Relaxed structures: InGaSeTe

In InGaSeTe, every Ga atom was replaced by Al or Fe. Each began in the structure of InGaSeTe, and the atoms and the lattice relaxed within its symmetry.

InGaSeTe (P3m1), relaxed in rev-vdW-DF2 (VASP):
{"group": "P3m1", "cell": {"a": 4.073, "c": 16.938}, "sites": [["Ga", "1b", "1/3", "2/3", 0.1702], ["Ga", "1c", "2/3", "1/3", 0.8368], ["In", "1b", "1/3", "2/3", 0.3257], ["In", "1c", "2/3", "1/3", 0.6814], ["Se", "1b", "1/3", "2/3", 0.9001], ["Se", "1c", "2/3", "1/3", 0.4015], ["Te", "1b", "1/3", "2/3", 0.5906], ["Te", "1c", "2/3", "1/3", 0.0937]]}

InAlSeTe (P3m1), held on the lattice of InGaSeTe, relaxed in rev-vdW-DF2 (VASP):
{"group": "P3m1", "cell": {"a": 4.078, "c": 16.909}, "sites": [["Al", "1b", "1/3", "2/3", 0.1694], ["Al", "1c", "2/3", "1/3", 0.8379], ["In", "1b", "1/3", "2/3", 0.3275], ["In", "1c", "2/3", "1/3", 0.6807], ["Se", "1b", "1/3", "2/3", 0.8984], ["Se", "1c", "2/3", "1/3", 0.4034], ["Te", "1b", "1/3", "2/3", 0.5897], ["Te", "1c", "2/3", "1/3", 0.093]]}
